Computed properties of LaBiRuAlO6 (R3)

LaBiRuAlO6 was derived from La2RuAlO6 (R-3; itself made from LaAlO3 by substitution) by replacing 50% of the La by Bi in an ordered pattern.

How was it computed?
r2SCAN: meta-GGA DFT (our DFT code), gave the structure
PBEsol: plane-wave DFT (our DFT code), relaxed for itself

Computing times, on virtual CPUs of a shared AMD EPYC server
Method | k-points | One run
r2SCAN (our DFT code) | 7×7×7 | 1.9 min on 1 CPU
PBEsol (our DFT code) | 7×7×7 | 64 s on 1 CPU
r2SCAN+SOC (VASP) | 7×7×7 | not given
r2SCAN (our DFT code, second run) | 7×7×7 | 80 s on 1 CPU
TM (VASP) | 7×7×7 | not given
HSE03 (VASP) | 4×4×4 | not given
PBEsol+DMFT (w2dynamics) | 8×8×8 | not given
One run is the wall time to compute the 10-atom cell from scratch, at fixed geometry with those k-points, plus any analysis of its bands, orbitals and charges, which differs between methods. DMFT's k-points and times are for primitive cells, which can have fewer atoms, and one run covers its bands and all the iterations of its loop.

Bulk LaBiRuAlO6 was computed with parallel spins. At its relaxed geometry under PBEsol, the lower of two antiparallel starts ends about 15 meV per magnetic atom higher, and no other order was tried. A review of the runs doubts the band gap from HSE03 (VASP), as the run may have ended in a false, metastable or unconverged electronic or spin state.

Where are the atoms?
data_LaBiRuAlO6
_symmetry_space_group_name_H-M 'R3'
_symmetry_Int_Tables_number 146
_cell_length_a 5.589
_cell_length_b 5.589
_cell_length_c 12.967
_cell_angle_alpha 90
_cell_angle_beta 90
_cell_angle_gamma 120
loop_
_atom_site_label
_atom_site_fract_x
_atom_site_fract_y
_atom_site_fract_z
O1 0.0169 0.4389 0.2487
O2 0.2491 0.366 0.0757
Al1 0 0 0.5027
Ru1 0 0 0
Bi1 0 0 0.2695
La1 0 0 0.7547

What does the calculation predict?
Method | Formation energy (eV/atom) | Spin moment per atom (μB) | Volume per atom (Å³) | Bulk modulus (GPa)
r2SCAN | −2.304 | 0.10 | 11.69 | n/a
PBEsol | −2.159 | 0.10 | 11.49 | 184

It has no band gap in r2SCAN, and the states at the Fermi level are mainly Ru d and O p. The hybrid HSE06 in our DFT code has no result, as its electronic state failed the program's own checks. The hybrid HSE06 in the program VASP has no result, as it failed a test of convergence. Dynamical mean-field theory (PBEsol+DMFT in w2dynamics; U = 4.8 eV and J = 0.62 eV on Ru d; a static U of 8 eV on O p; no 4f states) describes the paramagnet at 600 K. Such results depend on U and J, and a gap is typically 0.6 eV off. The paramagnet is an insulator, whose states are 74% Ru d just below the gap and 82% just above. It has a gap of about 0.6 eV and unscreened d moments of up to 0.9 μB.

What is known of its stability?
At 0 K, r2SCAN finds it unstable, with imaginary vibration at the zone centre (down to 871i cm⁻¹), though PBEsol finds no imaginary vibration at the zone centre. Its r2SCAN energy of mixing from La2RuAlO6 and Bi2RuAlO6 in the R-3 structure is −6 meV/atom.